EuOs12C6 (R-3m)

The starting structure is that of TbCo12B6 (R-3m), with Tb replaced by Eu, Co replaced by Os, and B replaced by C.

VASP relaxed the atoms and the lattice in PBE+U, with PBE PAW potentials (C, Eu, Os), a 520 eV cutoff, Gaussian smearing of 0.1 eV, U = 6 eV on Eu f and 5×5×5 k-points along the computed cell's own vectors. The spins are collinear and spin–orbit coupling is left out, so no moment has an orbital part. An atom's moment is the part within a sphere round it, so the atoms' moments needn't add up to the cell's.

Computing times, on virtual CPUs of a shared server
Method | k-points | Work | Runs | Total CPU time
PBE+U (VASP) | 5×5×5 | 1 cell of 19 atoms, relaxed | 3 | 90 min
A total includes any relaxation, mostly from another method's geometry, and further runs for band edges, spin states, other properties or references, whose cells and meshes can differ.

A machine-learned potential finds that the relaxed structure, once disturbed, distorts and gains about 76 meV per atom or more. The PBE+U formation energy is against the pure elements, each relaxed by the same method, and has no fitted corrections. In a test on known compounds, such values lay typically 0.05 eV per atom from measured enthalpies, and over 0.18 in one case of ten.

The crystal is trigonal (R-3m). Its 19-atom cell in POSCAR format:
EuOs12C6
1.0
5.0126 2.8941 2.8019
-5.0126 2.8941 2.8019
0 -5.7881 2.8019
C Eu Os
6 1 12
Direct
0.3438 0.7783 0.7783
0.7783 0.3438 0.7783
0.7783 0.7783 0.3438
0.6562 0.2217 0.2217
0.2217 0.6562 0.2217
0.2217 0.2217 0.6562
0 0 0
0.8577 0.5 0.1423
0.1423 0.8577 0.5
0.5 0.1423 0.8577
0.8577 0.1423 0.5
0.5 0.8577 0.1423
0.1423 0.5 0.8577
0.8195 0.5579 0.5579
0.5579 0.8195 0.5579
0.5579 0.5579 0.8195
0.1805 0.4421 0.4421
0.4421 0.1805 0.4421
0.4421 0.4421 0.1805

Spin moments in μB, in the same order of atoms:
PBE+U: 0.00 0.00 0.00 0.00 0.00 0.00 6.68 −0.01 −0.01 −0.01 −0.01 −0.01 −0.01 −0.03 −0.03 −0.03 −0.03 −0.03 −0.03

Property | Method and value
Net spin moment of the 19-atom cell | PBE+U gives 6.82 μB
Formation energy | PBE+U gives 0.676 eV/atom
Volume | PBE+U gives 12.84 Å³ per atom

In PBE+U the state given has parallel spins, and no gap or one of under 0.1 eV. Its spins started with sizes of 7 μB on Eu. The crystal was relaxed from a start with parallel spins. No other order was tried, so the true one is left open. The relaxation kept the symmetry of the atoms and their starting spins. Any distortions of under 0.02 Å were then averaged out.

As the formation energy is positive, the crystal is unstable against its elements in this method.